Relaxed structures: KNaAu2

Films of KNaAu2 with (110) faces were cut to different thicknesses. Each has the bulk's composition, and bare surfaces. Indices refer to the conventional cell of the ordered crystal (P4/mmm). The in-plane lattice was held at the bulk's, and all atoms relaxed.

KNaAu2 (P4/mmm), relaxed in PBE (GPAW):
{"group": "P4/mmm", "cell": {"a": 3.779, "c": 7.536}, "sites": [["Au", "2h", 0.5, 0.5, 0.2024], ["K", "1b", 0, 0, 0.5], ["Na", "1a", 0, 0, 0]]}

The (110) surface of KNaAu2 (P4/mmm), 5.3 Å film, relaxed in PBE (GPAW):
8
Lattice="7.5353 0 0 0 5.3447 0 0 0 15.6703" pbc="T T F"
K 3.768 2.672 6.33
Na 0 2.672 6.425
Au 1.553 0 6.751
Au 5.983 0 6.751
Au 1.553 2.672 8.92
Au 5.983 2.672 8.92
Na 0 0 9.245
K 3.768 0 9.34

The (110) surface of KNaAu2 (P4/mmm), 8.0 Å film, relaxed in PBE (GPAW):
12
Lattice="7.5353 0 0 0 5.3447 0 0 0 18.3405" pbc="T T F"
K 3.768 2.672 6.289
Au 1.51 0 6.583
Au 6.026 0 6.583
Na 0 2.672 6.631
Na 0 0 9.17
K 3.768 0 9.17
Au 1.617 2.672 9.17
Au 5.919 2.672 9.17
Na 0 2.672 11.71
Au 1.51 0 11.758
Au 6.026 0 11.758
K 3.768 2.672 12.052

The (110) surface of KNaAu2 (P4/mmm), 10.7 Å film, relaxed in PBE (GPAW):
16
Lattice="7.5353 0 0 0 5.3447 0 0 0 21.0108" pbc="T T F"
K 3.768 2.672 6.283
Na 0 2.672 6.353
Au 1.5 0 6.835
Au 6.035 0 6.835
Au 1.544 2.672 8.859
Au 5.991 2.672 8.859
K 3.768 0 9.272
Na 0 0 9.439
Na 0 2.672 11.571
K 3.768 2.672 11.739
Au 1.544 0 12.152
Au 5.991 0 12.152
Au 1.5 2.672 14.176
Au 6.035 2.672 14.176
Na 0 0 14.657
K 3.768 0 14.727
